Relaxed structures: W4SSe7

A uniaxial stress strained W4SSe7 along [1-100]. Positive strain is tensile. The atoms and the rest of the lattice relaxed, so that the only stress is the imposed one.

W4SSe7 (P3m1), +1.2% uniaxial strain along [1-100], relaxed in PBE+D3(BJ) (VASP):
{"group": "Cm", "cell": {"a": 5.721, "b": 3.257, "c": 25.37, "beta": 90.0}, "sites": [["S", "2a", 0.1654, 0.5, 0.939], ["Se", "2a", 0.1654, 0.5, 0.3079], ["Se", "2a", 0.1654, 0.5, 0.4408], ["Se", "2a", 0.1655, 0.5, 0.8123], ["Se", "2a", 0.3346, 0, 0.0559], ["Se", "2a", 0.3346, 0, 0.1889], ["Se", "2a", 0.3347, 0, 0.5599], ["Se", "2a", 0.3347, 0, 0.6929], ["W", "2a", 0.167, 0.5, 0.1224], ["W", "2a", 0.167, 0.5, 0.6264], ["W", "2a", 0.333, 0, 0.8792], ["W", "2a", 0.333, 0, 0.3744]]}

W4SSe7 (P3m1), +2.4% uniaxial strain along [1-100], relaxed in PBE+D3(BJ) (VASP):
{"group": "Cm", "cell": {"a": 5.789, "b": 3.251, "c": 25.322, "beta": 90.0}, "sites": [["S", "2a", 0.1637, 0.5, 0.9389], ["Se", "2a", 0.1639, 0.5, 0.8124], ["Se", "2a", 0.1642, 0.5, 0.308], ["Se", "2a", 0.1642, 0.5, 0.4407], ["Se", "2a", 0.336, 0, 0.56], ["Se", "2a", 0.336, 0, 0.6927], ["Se", "2a", 0.3361, 0, 0.0561], ["Se", "2a", 0.3361, 0, 0.1887], ["W", "2a", 0.1675, 0.5, 0.6264], ["W", "2a", 0.1676, 0.5, 0.1224], ["W", "2a", 0.3321, 0, 0.8792], ["W", "2a", 0.3327, 0, 0.3744]]}

W4SSe7 (P3m1), +3.6% uniaxial strain along [1-100], relaxed in PBE+D3(BJ) (VASP):
{"group": "Cm", "cell": {"a": 5.856, "b": 3.245, "c": 25.271, "beta": 90.0}, "sites": [["S", "2a", 0.1626, 0.5, 0.9388], ["Se", "2a", 0.1627, 0.5, 0.8125], ["Se", "2a", 0.163, 0.5, 0.3082], ["Se", "2a", 0.163, 0.5, 0.4406], ["Se", "2a", 0.3372, 0, 0.5601], ["Se", "2a", 0.3372, 0, 0.0562], ["Se", "2a", 0.3373, 0, 0.1886], ["Se", "2a", 0.3373, 0, 0.6926], ["W", "2a", 0.1679, 0.5, 0.6264], ["W", "2a", 0.1679, 0.5, 0.1224], ["W", "2a", 0.3317, 0, 0.8792], ["W", "2a", 0.3323, 0, 0.3744]]}

W4SSe7 (P3m1), +3.6% uniaxial strain along [1-100], other dimensions held, relaxed in PBE+D3(BJ) (VASP):
{"group": "Cm", "cell": {"a": 5.856, "b": 3.264, "c": 25.408, "beta": 90.0}, "sites": [["S", "2a", 0.1631, 0.5, 0.0616], ["Se", "2a", 0.1633, 0.5, 0.1871], ["Se", "2a", 0.1635, 0.5, 0.5598], ["Se", "2a", 0.1635, 0.5, 0.6914], ["Se", "2a", 0.3367, 0, 0.4394], ["Se", "2a", 0.3367, 0, 0.3078], ["Se", "2a", 0.3367, 0, 0.9433], ["Se", "2a", 0.3367, 0, 0.8118], ["W", "2a", 0.1677, 0.5, 0.3736], ["W", "2a", 0.1678, 0.5, 0.8775], ["W", "2a", 0.3319, 0, 0.1208], ["W", "2a", 0.3324, 0, 0.6256]]}
